Relaxed structures: TaNb2CN2

In TaNb2CN2, one Nb atom in 8 was replaced by V, Mo or W. All runs used one cell of 24 atoms, in which the atoms and the lattice relaxed.

V substituting for Nb in TaNb2CN2 (P-6m2), 1 in 8, relaxed in PBEsol (VASP):
{"group": "P3m1", "cell": {"a": 5.895, "c": 8.516}, "sites": [["C", "1b", "1/3", "2/3", 0.9999], ["C", "3d", 0.3279, 0.164, 0.9961], ["N", "1b", "1/3", "2/3", 0.3368], ["N", "1b", "1/3", "2/3", 0.6631], ["N", "3d", 0.3305, 0.1652, 0.6655], ["N", "3d", 0.332, 0.166, 0.3376], ["Nb", "1a", 0, 0, 0.1626], ["Nb", "3d", 0.0004, 0.5002, 0.1647], ["Nb", "3d", 0.5003, 0.0006, 0.8347], ["Ta", "1a", 0, 0, 0.5036], ["Ta", "3d", 0.5, 0.0001, 0.5007], ["V", "1a", 0, 0, 0.8366]]}

Mo substituting for Nb in TaNb2CN2 (P-6m2), 1 in 8, relaxed in PBEsol (VASP):
{"group": "P3m1", "cell": {"a": 5.903, "c": 8.555}, "sites": [["C", "1b", "1/3", "2/3", 0.0002], ["C", "3d", 0.3305, 0.1653, 0.9973], ["Mo", "1a", 0, 0, 0.8353], ["N", "1b", "1/3", "2/3", 0.3368], ["N", "1b", "1/3", "2/3", 0.6624], ["N", "3d", 0.3321, 0.166, 0.3375], ["N", "3d", 0.3325, 0.1663, 0.6647], ["Nb", "1a", 0, 0, 0.1648], ["Nb", "3d", 0.0013, 0.5007, 0.1654], ["Nb", "3d", 0.5002, 0.0003, 0.8346], ["Ta", "1a", 0, 0, 0.5011], ["Ta", "3d", 0.0007, 0.5004, 0.5002]]}

W substituting for Nb in TaNb2CN2 (P-6m2), 1 in 8, relaxed in PBEsol (VASP):
{"group": "P3m1", "cell": {"a": 5.903, "c": 8.561}, "sites": [["C", "1b", "1/3", "2/3", 0.0003], ["C", "3d", 0.3294, 0.1647, 0.9971], ["N", "1b", "1/3", "2/3", 0.3368], ["N", "1b", "1/3", "2/3", 0.6622], ["N", "3d", 0.3304, 0.1652, 0.6651], ["N", "3d", 0.3325, 0.1662, 0.3375], ["Nb", "1a", 0, 0, 0.1652], ["Nb", "3d", 0.0006, 0.5003, 0.8346], ["Nb", "3d", 0.0011, 0.5005, 0.1653], ["Ta", "1a", 0, 0, 0.5004], ["Ta", "3d", 0.0008, 0.5004, 0.5001], ["W", "1a", 0, 0, 0.836]]}
